Relaxed structures: In3GaP2As2

The Ga and In atoms of In3GaP2As2 were arranged in different patterns on the sites that they share. All patterns used one cell of 16 atoms with 8 of these sites, and the atoms and the lattice relaxed.

In3GaP2As2 (Amm2), relaxed in HSE06 (VASP):
{"group": "Amm2", "cell": {"a": 4.158, "b": 8.348, "c": 11.815}, "sites": [["As", "4d", 0, 0.2404, 0.8802], ["Ga", "2a", 0, 0, 0.0034], ["In", "2a", 0, 0, 0.5035], ["In", "4e", 0.5, 0.2491, 0.2459], ["P", "2b", 0.5, 0, 0.1156], ["P", "2b", 0.5, 0, 0.6253]]}

In3GaP2As2 (Cmm2), relaxed in HSE06 (VASP):
{"group": "Cmm2", "cell": {"a": 8.327, "b": 8.351, "c": 5.9}, "sites": [["As", "4e", 0, 0.2395, 0.7612], ["Ga", "2a", 0, 0, 0.0102], ["In", "2b", 0, 0.5, 0.0068], ["In", "4c", 0.25, 0.25, 0.4924], ["P", "4d", 0.24, 0, 0.2408]]}

In3GaP2As2 (Cmm2), relaxed in PBEsol (VASP):
{"group": "Cmm2", "cell": {"a": 8.288, "b": 8.319, "c": 5.877}, "sites": [["As", "4e", 0, 0.2389, 0.2383], ["Ga", "2a", 0, 0, 0.989], ["In", "2b", 0, 0.5, 0.9932], ["In", "4c", 0.25, 0.25, 0.5081], ["P", "4d", 0.2396, 0, 0.7596]]}

In3GaP2As2 (Cmm2), relaxed in r2SCAN (VASP):
{"group": "Cmm2", "cell": {"a": 8.318, "b": 8.347, "c": 5.896}, "sites": [["As", "4e", 0, 0.2391, 0.2382], ["Ga", "2a", 0, 0, 0.99], ["In", "2b", 0, 0.5, 0.9929], ["In", "4c", 0.25, 0.25, 0.5077], ["P", "4d", 0.2393, 0, 0.7597]]}

In3GaP2As2 (C2), relaxed in PBEsol (VASP):
{"group": "C2", "cell": {"a": 11.741, "b": 11.76, "c": 8.302, "beta": 134.95}, "sites": [["As", "2a", 0, 0.1149, 0], ["As", "2a", 0, 0.6241, 0], ["As", "4c", 0.2399, 0.8801, 0.9898], ["Ga", "4c", 0.0044, 0.9996, 0.2592], ["In", "4c", 0.005, 0.4988, 0.2597], ["In", "4c", 0.2454, 0.2496, 0.7415], ["In", "4c", 0.2471, 0.7498, 0.7432], ["P", "2b", 0, 0.1148, 0.5], ["P", "2b", 0, 0.6249, 0.5], ["P", "4c", 0.2388, 0.8798, 0.4889]]}

In3GaP2As2 (C2), relaxed in r2SCAN (VASP):
{"group": "C2", "cell": {"a": 11.783, "b": 11.807, "c": 8.331, "beta": 134.95}, "sites": [["As", "2a", 0, 0.1151, 0], ["As", "2a", 0, 0.6242, 0], ["As", "4c", 0.2399, 0.88, 0.9899], ["Ga", "4c", 0.0041, 0.9993, 0.2584], ["In", "4c", 0.0048, 0.499, 0.2592], ["In", "4c", 0.2456, 0.2496, 0.7419], ["In", "4c", 0.2468, 0.7499, 0.7431], ["P", "2b", 0, 0.1146, 0.5], ["P", "2b", 0, 0.6248, 0.5], ["P", "4c", 0.2389, 0.8799, 0.4889]]}
